Relaxed structures: SnGeSeTe

Superlattices of SnGeSeTe and SnGeSeS were built with (001) interfaces. Each has n planes of Te and then n of S, and n was varied. Indices refer to the conventional cell of the ordered crystal (Pm). Each stands free: its atoms and lattice relaxed, so the two kinds of layer share one in-plane lattice. The two pure crystals are given unstrained, in the same structure.

SnGeSeTe (Pm), relaxed in rVV10:
{"group": "Pm", "cell": {"a": 4.715, "b": 4.238, "c": 11.896, "beta": 90.38}, "sites": [["Ge", "1a", 0.4107, 0, 0.3622], ["Ge", "1b", 0.8478, 0.5, 0.1257], ["Se", "1a", 0.0224, 0, 0.646], ["Se", "1a", 0.4973, 0, 0.1483], ["Sn", "1a", 0.0683, 0, 0.881], ["Sn", "1b", 0.6257, 0.5, 0.6141], ["Te", "1b", 0.0106, 0.5, 0.3568], ["Te", "1b", 0.5171, 0.5, 0.866]]}

Sn2Ge2Se2TeS (Pm), 1 + 1 superlattice, relaxed in r2SCAN+rVV10:
{"group": "Pm", "cell": {"a": 4.59, "b": 3.992, "c": 11.344, "beta": 90.32}, "sites": [["Ge", "1a", 0.5844, 0, 0.3623], ["Ge", "1b", 0.131, 0.5, 0.115], ["S", "1b", 0.5096, 0.5, 0.856], ["Se", "1a", 0.0022, 0, 0.6543], ["Se", "1a", 0.4887, 0, 0.1413], ["Sn", "1a", 0.8815, 0, 0.8906], ["Sn", "1b", 0.4115, 0.5, 0.6283], ["Te", "1b", 0.9912, 0.5, 0.3522]]}

Sn2Ge2Se2TeS (Pm), 1 + 1 superlattice, relaxed in rVV10:
{"group": "Pm", "cell": {"a": 4.584, "b": 4.121, "c": 11.623, "beta": 90.29}, "sites": [["Ge", "1a", 0.589, 0, 0.3617], ["Ge", "1b", 0.1355, 0.5, 0.1169], ["S", "1b", 0.495, 0.5, 0.8584], ["Se", "1a", 0.5022, 0, 0.1403], ["Se", "1a", 0.9864, 0, 0.6501], ["Sn", "1a", 0.8784, 0, 0.8871], ["Sn", "1b", 0.4095, 0.5, 0.6311], ["Te", "1b", 0.0041, 0.5, 0.3544]]}

Sn2Ge2Se2TeS (Pm), 2 + 2 superlattice, relaxed in r2SCAN+rVV10:
{"group": "Pm", "cell": {"a": 4.662, "b": 3.996, "c": 22.419, "beta": 90.17}, "sites": [["Ge", "1a", 0.5877, 0, 0.8156], ["Ge", "1a", 0.6549, 0, 0.3131], ["Ge", "1b", 0.1209, 0.5, 0.4326], ["Ge", "1b", 0.1418, 0.5, 0.9399], ["S", "1b", 0.5034, 0.5, 0.5659], ["S", "1b", 0.9698, 0.5, 0.3294], ["Se", "1a", 0.0009, 0, 0.668], ["Se", "1a", 0.473, 0, 0.4208], ["Se", "1a", 0.4938, 0, 0.9271], ["Se", "1a", 0.9876, 0, 0.1865], ["Sn", "1a", 0.8686, 0, 0.5486], ["Sn", "1a", 0.9383, 0, 0.0622], ["Sn", "1b", 0.3741, 0.5, 0.2096], ["Sn", "1b", 0.4034, 0.5, 0.6806], ["Te", "1b", 0.4921, 0.5, 0.0792], ["Te", "1b", 0.9897, 0.5, 0.8208]]}

Sn2Ge2Se2TeS (Pm), 2 + 2 superlattice, relaxed in rVV10:
{"group": "Pm", "cell": {"a": 4.678, "b": 4.112, "c": 23.005, "beta": 90.23}, "sites": [["Ge", "1a", 0.5944, 0, 0.8164], ["Ge", "1a", 0.6595, 0, 0.3146], ["Ge", "1b", 0.1252, 0.5, 0.4323], ["Ge", "1b", 0.147, 0.5, 0.9383], ["S", "1b", 0.4905, 0.5, 0.5651], ["S", "1b", 0.9801, 0.5, 0.3292], ["Se", "1a", 0.4845, 0, 0.4225], ["Se", "1a", 0.5086, 0, 0.9279], ["Se", "1a", 0.9744, 0, 0.1861], ["Se", "1a", 0.9877, 0, 0.6699], ["Sn", "1a", 0.8644, 0, 0.5504], ["Sn", "1a", 0.93, 0, 0.0617], ["Sn", "1b", 0.368, 0.5, 0.2086], ["Sn", "1b", 0.4014, 0.5, 0.6794], ["Te", "1b", 0.0041, 0.5, 0.8192], ["Te", "1b", 0.4802, 0.5, 0.0785]]}

SnGeSeS (Pm), relaxed in r2SCAN+rVV10:
{"group": "Pm", "cell": {"a": 4.532, "b": 3.873, "c": 11.018, "beta": 90.14}, "sites": [["Ge", "1a", 0.3471, 0, 0.6235], ["Ge", "1b", 0.8868, 0.5, 0.8664], ["S", "1b", 0.0121, 0.5, 0.6544], ["S", "1b", 0.5083, 0.5, 0.1513], ["Se", "1a", 0.0101, 0, 0.3583], ["Se", "1a", 0.5153, 0, 0.8475], ["Sn", "1a", 0.1278, 0, 0.1113], ["Sn", "1b", 0.5926, 0.5, 0.3872]]}

SnGeSeS (Pm), relaxed in rVV10:
{"group": "Pm", "cell": {"a": 4.539, "b": 3.988, "c": 11.31, "beta": 90.15}, "sites": [["Ge", "1a", 0.3417, 0, 0.6257], ["Ge", "1b", 0.8835, 0.5, 0.8646], ["S", "1b", 0.5219, 0.5, 0.1496], ["S", "1b", 0.9986, 0.5, 0.653], ["Se", "1a", 0.0228, 0, 0.3596], ["Se", "1a", 0.503, 0, 0.8501], ["Sn", "1a", 0.1324, 0, 0.1129], ["Sn", "1b", 0.5961, 0.5, 0.3846]]}
